Relaxed structures: LiScZrCoCu2Al3

In LiScZrCoCu2Al3, every Zr atom was replaced by Ti, Nb, Hf or Ta. Each began in the structure of LiScZrCoCu2Al3, and the atoms and the lattice relaxed within its symmetry.

LiScZrCoCu2Al3 (Pm), relaxed in BEEF-vdW (VASP):
{"group": "Pm", "cell": {"a": 6.428, "b": 3.881, "c": 6.499, "beta": 117.01}, "sites": [["Al", "1b", 0.2057, 0.5, 0.7582], ["Al", "1b", 0.4346, 0.5, 0.2307], ["Al", "1b", 0.9572, 0.5, 0.0024], ["Co", "1a", 0.1862, 0, 0.9885], ["Cu", "1b", 0.5543, 0.5, 0.6585], ["Cu", "1b", 0.8644, 0.5, 0.3543], ["Li", "1a", 0.7972, 0, 0.5914], ["Sc", "1a", 0.2085, 0, 0.4095], ["Zr", "1a", 0.6122, 0, 0.0065]]}

LiScTiCoCu2Al3 (Pm), relaxed in PBEsol (our DFT code):
{"group": "Pm", "cell": {"a": 7.074, "b": 2.894, "c": 7.116, "beta": 118.13}, "sites": [["Al", "1b", 0.185, 0.5, 0.7238], ["Al", "1b", 0.5004, 0.5, 0.2934], ["Al", "1b", 0.9182, 0.5, 0.9792], ["Co", "1a", 0.2288, 0, 0.0191], ["Cu", "1b", 0.5369, 0.5, 0.6707], ["Cu", "1b", 0.861, 0.5, 0.3254], ["Li", "1a", 0.8192, 0, 0.6154], ["Sc", "1a", 0.1985, 0, 0.3777], ["Ti", "1a", 0.5722, 0, 0.9952]]}

LiScTiCoCu2Al3 (Pm), relaxed in BEEF-vdW (VASP):
{"group": "Pm", "cell": {"a": 7.179, "b": 2.925, "c": 7.216, "beta": 118.03}, "sites": [["Al", "1b", 0.1861, 0.5, 0.7235], ["Al", "1b", 0.4991, 0.5, 0.2913], ["Al", "1b", 0.9171, 0.5, 0.9802], ["Co", "1a", 0.2266, 0, 0.0178], ["Cu", "1b", 0.5393, 0.5, 0.6687], ["Cu", "1b", 0.861, 0.5, 0.3288], ["Li", "1a", 0.8215, 0, 0.6182], ["Sc", "1a", 0.1987, 0, 0.3767], ["Ti", "1a", 0.5709, 0, 0.9947]]}

LiScTiCoCu2Al3 (Pm), relaxed in HSE06 (our DFT code):
{"group": "Pm", "cell": {"a": 7.09, "b": 2.934, "c": 7.134, "beta": 117.69}, "sites": [["Al", "1b", 0.1851, 0.5, 0.7271], ["Al", "1b", 0.4951, 0.5, 0.2888], ["Al", "1b", 0.9216, 0.5, 0.9795], ["Co", "1a", 0.2318, 0, 0.0189], ["Cu", "1b", 0.538, 0.5, 0.671], ["Cu", "1b", 0.8578, 0.5, 0.325], ["Li", "1a", 0.8198, 0, 0.6162], ["Sc", "1a", 0.197, 0, 0.3782], ["Ti", "1a", 0.574, 0, 0.9952]]}

LiScNbCoCu2Al3 (Pm), relaxed in PBEsol (our DFT code):
{"group": "Pm", "cell": {"a": 6.265, "b": 3.771, "c": 6.371, "beta": 117.22}, "sites": [["Al", "1b", 0.2045, 0.5, 0.7559], ["Al", "1b", 0.4452, 0.5, 0.2375], ["Al", "1b", 0.951, 0.5, 0.9994], ["Co", "1a", 0.2016, 0, 0.9957], ["Cu", "1b", 0.5482, 0.5, 0.6654], ["Cu", "1b", 0.8643, 0.5, 0.343], ["Li", "1a", 0.7947, 0, 0.5919], ["Nb", "1a", 0.604, 0, 0.0018], ["Sc", "1a", 0.2067, 0, 0.4095]]}

LiScNbCoCu2Al3 (Pm), relaxed in BEEF-vdW (VASP):
{"group": "Pm", "cell": {"a": 6.293, "b": 3.829, "c": 6.44, "beta": 116.68}, "sites": [["Al", "1b", 0.2113, 0.5, 0.7606], ["Al", "1b", 0.44, 0.5, 0.2287], ["Al", "1b", 0.9494, 0.5, 0.003], ["Co", "1a", 0.1894, 0, 0.9923], ["Cu", "1b", 0.5534, 0.5, 0.6591], ["Cu", "1b", 0.8658, 0.5, 0.3528], ["Li", "1a", 0.796, 0, 0.5916], ["Nb", "1a", 0.606, 0, 0.0015], ["Sc", "1a", 0.209, 0, 0.4104]]}

LiScNbCoCu2Al3 (Pm), relaxed in HSE06 (our DFT code):
{"group": "Pm", "cell": {"a": 6.149, "b": 3.862, "c": 6.374, "beta": 115.7}, "sites": [["Al", "1b", 0.2071, 0.5, 0.7553], ["Al", "1b", 0.4364, 0.5, 0.2285], ["Al", "1b", 0.9508, 0.5, 0.0043], ["Co", "1a", 0.2008, 0, 0.9931], ["Cu", "1b", 0.5576, 0.5, 0.66], ["Cu", "1b", 0.8612, 0.5, 0.35], ["Li", "1a", 0.8012, 0, 0.5971], ["Nb", "1a", 0.5971, 0, 0.0032], ["Sc", "1a", 0.2081, 0, 0.4084]]}

LiScHfCoCu2Al3 (Pm), relaxed in PBEsol (our DFT code):
{"group": "Pm", "cell": {"a": 7.104, "b": 3.014, "c": 7.144, "beta": 118.42}, "sites": [["Al", "1b", 0.1784, 0.5, 0.7247], ["Al", "1b", 0.4918, 0.5, 0.2917], ["Al", "1b", 0.9305, 0.5, 0.9777], ["Co", "1a", 0.226, 0, 0.0175], ["Cu", "1b", 0.536, 0.5, 0.6637], ["Cu", "1b", 0.8645, 0.5, 0.3353], ["Hf", "1a", 0.584, 0, 0.9957], ["Li", "1a", 0.8128, 0, 0.6122], ["Sc", "1a", 0.1963, 0, 0.3815]]}

LiScHfCoCu2Al3 (Pm), relaxed in BEEF-vdW (VASP):
{"group": "Pm", "cell": {"a": 7.196, "b": 3.048, "c": 7.242, "beta": 118.26}, "sites": [["Al", "1b", 0.1797, 0.5, 0.7251], ["Al", "1b", 0.4903, 0.5, 0.2899], ["Al", "1b", 0.93, 0.5, 0.9778], ["Co", "1a", 0.2249, 0, 0.0168], ["Cu", "1b", 0.5384, 0.5, 0.6624], ["Cu", "1b", 0.8644, 0.5, 0.3391], ["Hf", "1a", 0.5836, 0, 0.9961], ["Li", "1a", 0.8126, 0, 0.6121], ["Sc", "1a", 0.1963, 0, 0.3807]]}

LiScHfCoCu2Al3 (Pm), relaxed in HSE06 (our DFT code):
{"group": "Pm", "cell": {"a": 7.128, "b": 3.042, "c": 7.201, "beta": 118.09}, "sites": [["Al", "1b", 0.1789, 0.5, 0.7267], ["Al", "1b", 0.4866, 0.5, 0.2876], ["Al", "1b", 0.933, 0.5, 0.9778], ["Co", "1a", 0.2267, 0, 0.0161], ["Cu", "1b", 0.5369, 0.5, 0.6626], ["Cu", "1b", 0.8622, 0.5, 0.3369], ["Hf", "1a", 0.5862, 0, 0.9966], ["Li", "1a", 0.8145, 0, 0.6136], ["Sc", "1a", 0.1953, 0, 0.3821]]}

LiScTaCoCu2Al3 (Pm), relaxed in PBEsol (our DFT code):
{"group": "Pm", "cell": {"a": 6.321, "b": 3.726, "c": 6.392, "beta": 117.5}, "sites": [["Al", "1b", 0.2008, 0.5, 0.7532], ["Al", "1b", 0.4473, 0.5, 0.2418], ["Al", "1b", 0.9521, 0.5, 0.9977], ["Co", "1a", 0.2085, 0, 0.9971], ["Cu", "1b", 0.547, 0.5, 0.6698], ["Cu", "1b", 0.8615, 0.5, 0.3372], ["Li", "1a", 0.7947, 0, 0.5931], ["Sc", "1a", 0.2054, 0, 0.4093], ["Ta", "1a", 0.6029, 0, 0.0008]]}

LiScTaCoCu2Al3 (Pm), relaxed in BEEF-vdW (VASP):
{"group": "Pm", "cell": {"a": 6.305, "b": 3.822, "c": 6.429, "beta": 116.82}, "sites": [["Al", "1b", 0.2075, 0.5, 0.7577], ["Al", "1b", 0.4405, 0.5, 0.2322], ["Al", "1b", 0.9521, 0.5, 0.0028], ["Co", "1a", 0.1972, 0, 0.9924], ["Cu", "1b", 0.5534, 0.5, 0.6636], ["Cu", "1b", 0.8627, 0.5, 0.3473], ["Li", "1a", 0.7951, 0, 0.5918], ["Sc", "1a", 0.2076, 0, 0.4111], ["Ta", "1a", 0.6041, 0, 0.001]]}

LiScTaCoCu2Al3 (Pm), relaxed in HSE06 (our DFT code):
{"group": "Pm", "cell": {"a": 6.182, "b": 3.84, "c": 6.375, "beta": 115.94}, "sites": [["Al", "1b", 0.2046, 0.5, 0.7545], ["Al", "1b", 0.4367, 0.5, 0.2303], ["Al", "1b", 0.9523, 0.5, 0.0037], ["Co", "1a", 0.2047, 0, 0.9939], ["Cu", "1b", 0.5568, 0.5, 0.663], ["Cu", "1b", 0.8593, 0.5, 0.3461], ["Li", "1a", 0.8007, 0, 0.5975], ["Sc", "1a", 0.2072, 0, 0.4092], ["Ta", "1a", 0.5979, 0, 0.0017]]}
